Crystal record: TiFe2Cr (P4/mmm)

This crystal was derived from TiV2Cr (P4/mmm) by replacing V by Fe.

Our DFT code relaxed the cell in r2SCAN, with our DFT code's soft PAW datasets, plane waves to 500 eV, Gaussian smearing of 0.1 eV. That geometry also served for PBEsol+SOC (VASP). A copy was also relaxed with PBEsol (our DFT code) and the machine-learned potential MACE-MPA-0.

Computing times, on virtual CPUs of a shared AMD EPYC server
Method | k-points | One run
r2SCAN (our DFT code) | 13×13×6 | 57 s on 1 CPU
PBEsol (our DFT code) | 13×13×6 | 36 s on 1 CPU
PBEsol+SOC (VASP) | 13×13×6 | not given
rSCAN (GPAW) | 13×13×6 | not given
MS0 (VASP) | 13×13×6 | not given
MACE-MPA-0 | n/a | under 1 s on 1 CPU
One run is the wall time to compute the 4-atom cell from scratch, at fixed geometry with those k-points, plus any analysis of its bands, orbitals and charges, which differs between methods.

r2SCAN tends to overstate a metal's moments. The density of states is a broadened average over interpolated bands, and can be 20% or more from the value at the Fermi level itself. The spins were started parallel, and another order may lie lower.

Property | Method and value
Formation energy (eV/atom) | PBEsol gives −0.095, MACE-MPA-0 gives −0.066
Spin moment per atom (μB) | PBEsol gives 0.45, PBEsol+SOC gives 0.49
Volume per atom (Å³) | PBEsol gives 11.64, MACE-MPA-0 gives 12.29
Bulk modulus (GPa) | PBEsol gives 225, MACE-MPA-0 gives 144
Density of states at E_F (states/eV per atom) | PBEsol gives 1.17, PBEsol+SOC gives 1.25
Shear modulus (GPa) | PBEsol gives 72, MACE-MPA-0 gives 77
Debye temperature from elasticity (K) | PBEsol gives 456, MACE-MPA-0 gives 473

The hybrid HSE06 in our DFT code has no result, as its electronic state failed the program's own checks.

At 0 K, r2SCAN finds no imaginary vibration at the zone centre. In r2SCAN it is unstable against its elements.

data_TiFe2Cr
_symmetry_space_group_name_H-M 'P4/mmm'
_symmetry_Int_Tables_number 123
_cell_length_a 2.931
_cell_length_b 2.931
_cell_length_c 5.974
_cell_angle_alpha 90
_cell_angle_beta 90
_cell_angle_gamma 90
loop_
_atom_site_label
_atom_site_fract_x
_atom_site_fract_y
_atom_site_fract_z
Ti1 0 0 0
Fe1 0.5 0.5 0.2659
Cr1 0 0 0.5